Relaxed structures: Cu3Al

Films of Cu3Al with (001) faces were cut to different thicknesses. Each has the bulk's composition, and bare surfaces. The in-plane lattice was held at the bulk's, and all atoms relaxed.

The (001) surface of Cu3Al (Pmmn), 4.6 Å film, relaxed in PBE:
8
Lattice="4.2386 0 0 0 5.1757 0 0 0 16.0783" pbc="T T F"
Cu 2.119 1.302 6.712
Cu 2.119 3.874 6.712
Al 0 0 7.108
Cu 0 2.588 7.069
Cu 2.119 0 9.009
Al 2.119 2.588 8.971
Cu 0 1.286 9.367
Cu 0 3.89 9.367

The (001) surface of Cu3Al (Pmmn), 9.1 Å film, relaxed in PBE:
16
Lattice="4.2386 0 0 0 5.1757 0 0 0 20.6474" pbc="T T F"
Al 0 0 6.647
Cu 0 2.588 6.668
Cu 2.119 1.292 7.249
Cu 2.119 3.883 7.249
Cu 0 1.298 8.855
Cu 0 3.878 8.855
Cu 2.119 0 9.528
Al 2.119 2.588 9.551
Al 0 0 11.096
Cu 0 2.588 11.119
Cu 2.119 1.29 11.792
Cu 2.119 3.886 11.792
Cu 0 1.296 13.398
Cu 0 3.88 13.398
Cu 2.119 0 13.979
Al 2.119 2.588 14.001

The (001) surface of Cu3Al (Pmmn), 13.7 Å film, relaxed in PBE:
24
Lattice="4.2386 0 0 0 5.1757 0 0 0 25.2165" pbc="T T F"
Al 0 0 6.663
Cu 0 2.588 6.692
Cu 2.119 1.286 7.281
Cu 2.119 3.89 7.281
Cu 0 1.297 8.873
Cu 0 3.879 8.873
Cu 2.119 0 9.573
Al 2.119 2.588 9.585
Al 0 0 11.117
Cu 0 2.588 11.108
Cu 2.119 1.286 11.857
Cu 2.119 3.89 11.857
Cu 0 1.302 13.359
Cu 0 3.874 13.359
Cu 2.119 0 14.109
Al 2.119 2.588 14.1
Al 0 0 15.631
Cu 0 2.588 15.643
Cu 2.119 1.291 16.343
Cu 2.119 3.885 16.343
Cu 0 1.302 17.935
Cu 0 3.874 17.935
Cu 2.119 0 18.524
Al 2.119 2.588 18.553
